Relaxed structures: In2Ga3N5

A uniaxial stress strained In2Ga3N5 along [11-20]. Positive strain is tensile. Indices refer to the conventional cell of the ordered crystal (R3m). The atoms and the rest of the lattice relaxed, so that the only stress is the imposed one.

In2Ga3N5 (R3m), -0.5% uniaxial strain along [11-20], relaxed in r2SCAN (VASP):
{"group": "Cm", "cell": {"a": 5.765, "b": 3.305, "c": 13.84, "beta": 98.17}, "sites": [["Ga", "2a", 0.0002, 0, 0.9987], ["Ga", "2a", 0.104, 0.5, 0.8118], ["Ga", "2a", 0.3953, 0, 0.1858], ["In", "2a", 0.2032, 0, 0.609], ["In", "2a", 0.2966, 0.5, 0.3893], ["N", "2a", 0.0567, 0.5, 0.6715], ["N", "2a", 0.1504, 0, 0.4527], ["N", "2a", 0.2433, 0.5, 0.2306], ["N", "2a", 0.3482, 0, 0.0438], ["N", "2a", 0.4522, 0.5, 0.8568]]}

In2Ga3N5 (R3m), -0.5% uniaxial strain along [11-20], relaxed in PBEsol (VASP):
{"group": "Cm", "cell": {"a": 5.749, "b": 3.296, "c": 13.808, "beta": 98.16}, "sites": [["Ga", "2a", 0.1041, 0.5, 0.8119], ["Ga", "2a", 0.3953, 0, 0.186], ["Ga", "2a", 0.4997, 0.5, 0.9988], ["In", "2a", 0.2035, 0, 0.6088], ["In", "2a", 0.2967, 0.5, 0.3891], ["N", "2a", 0.0571, 0.5, 0.6716], ["N", "2a", 0.1506, 0, 0.4528], ["N", "2a", 0.2432, 0.5, 0.2305], ["N", "2a", 0.3477, 0, 0.0438], ["N", "2a", 0.4521, 0.5, 0.8568]]}

In2Ga3N5 (R3m), +0.5% uniaxial strain along [11-20], relaxed in r2SCAN (VASP):
{"group": "Cm", "cell": {"a": 5.742, "b": 3.338, "c": 13.805, "beta": 97.78}, "sites": [["Ga", "2a", 0.1039, 0.5, 0.8118], ["Ga", "2a", 0.3955, 0, 0.186], ["Ga", "2a", 0.4997, 0.5, 0.9989], ["In", "2a", 0.2024, 0, 0.6092], ["In", "2a", 0.2959, 0.5, 0.3896], ["N", "2a", 0.0571, 0.5, 0.6713], ["N", "2a", 0.1509, 0, 0.4526], ["N", "2a", 0.2438, 0.5, 0.2305], ["N", "2a", 0.3482, 0, 0.0437], ["N", "2a", 0.4524, 0.5, 0.8566]]}

In2Ga3N5 (R3m), +0.5% uniaxial strain along [11-20], relaxed in PBEsol (VASP):
{"group": "Cm", "cell": {"a": 5.727, "b": 3.33, "c": 13.773, "beta": 97.78}, "sites": [["Ga", "2a", 0.104, 0.5, 0.8119], ["Ga", "2a", 0.3953, 0, 0.1861], ["Ga", "2a", 0.4996, 0.5, 0.9989], ["In", "2a", 0.2025, 0, 0.609], ["In", "2a", 0.2959, 0.5, 0.3894], ["N", "2a", 0.0574, 0.5, 0.6714], ["N", "2a", 0.151, 0, 0.4526], ["N", "2a", 0.2437, 0.5, 0.2304], ["N", "2a", 0.3481, 0, 0.0437], ["N", "2a", 0.4524, 0.5, 0.8566]]}

In2Ga3N5 (R3m), +1% uniaxial strain along [11-20], relaxed in r2SCAN (VASP):
{"group": "Cm", "cell": {"a": 5.731, "b": 3.355, "c": 13.788, "beta": 97.58}, "sites": [["Ga", "2a", 0.1039, 0.5, 0.8118], ["Ga", "2a", 0.3955, 0, 0.186], ["Ga", "2a", 0.4995, 0.5, 0.9989], ["In", "2a", 0.202, 0, 0.6093], ["In", "2a", 0.2956, 0.5, 0.3897], ["N", "2a", 0.0574, 0.5, 0.6711], ["N", "2a", 0.1512, 0, 0.4525], ["N", "2a", 0.2441, 0.5, 0.2305], ["N", "2a", 0.3482, 0, 0.0436], ["N", "2a", 0.4526, 0.5, 0.8565]]}

In2Ga3N5 (R3m), +1% uniaxial strain along [11-20], relaxed in PBEsol (VASP):
{"group": "Cm", "cell": {"a": 5.716, "b": 3.346, "c": 13.755, "beta": 97.58}, "sites": [["Ga", "2a", 0.104, 0.5, 0.8119], ["Ga", "2a", 0.3953, 0, 0.1862], ["Ga", "2a", 0.4996, 0.5, 0.999], ["In", "2a", 0.2021, 0, 0.6091], ["In", "2a", 0.2955, 0.5, 0.3895], ["N", "2a", 0.0575, 0.5, 0.6712], ["N", "2a", 0.1512, 0, 0.4525], ["N", "2a", 0.2439, 0.5, 0.2304], ["N", "2a", 0.3483, 0, 0.0436], ["N", "2a", 0.4526, 0.5, 0.8565]]}

In2Ga3N5 (R3m), +1% uniaxial strain along [11-20], other dimensions held, relaxed in r2SCAN (VASP):
{"group": "Cm", "cell": {"a": 5.753, "b": 3.355, "c": 13.824, "beta": 97.97}, "sites": [["Ga", "2a", 0.0001, 0, 0.0011], ["Ga", "2a", 0.1039, 0.5, 0.814], ["Ga", "2a", 0.3966, 0, 0.1883], ["In", "2a", 0.2042, 0, 0.6102], ["In", "2a", 0.299, 0.5, 0.3907], ["N", "2a", 0.0478, 0, 0.1435], ["N", "2a", 0.1513, 0.5, 0.9564], ["N", "2a", 0.2552, 0, 0.7694], ["N", "2a", 0.3484, 0.5, 0.5475], ["N", "2a", 0.4435, 0, 0.3289]]}

In2Ga3N5 (R3m), +1% uniaxial strain along [11-20], other dimensions held, relaxed in PBEsol (VASP):
{"group": "Cm", "cell": {"a": 5.738, "b": 3.346, "c": 13.79, "beta": 97.97}, "sites": [["Ga", "2a", 0.0003, 0, 0.0011], ["Ga", "2a", 0.104, 0.5, 0.8138], ["Ga", "2a", 0.3965, 0, 0.1882], ["In", "2a", 0.2042, 0, 0.6104], ["In", "2a", 0.2988, 0.5, 0.3909], ["N", "2a", 0.0477, 0, 0.1435], ["N", "2a", 0.1515, 0.5, 0.9564], ["N", "2a", 0.2553, 0, 0.7695], ["N", "2a", 0.3483, 0.5, 0.5475], ["N", "2a", 0.4432, 0, 0.3288]]}
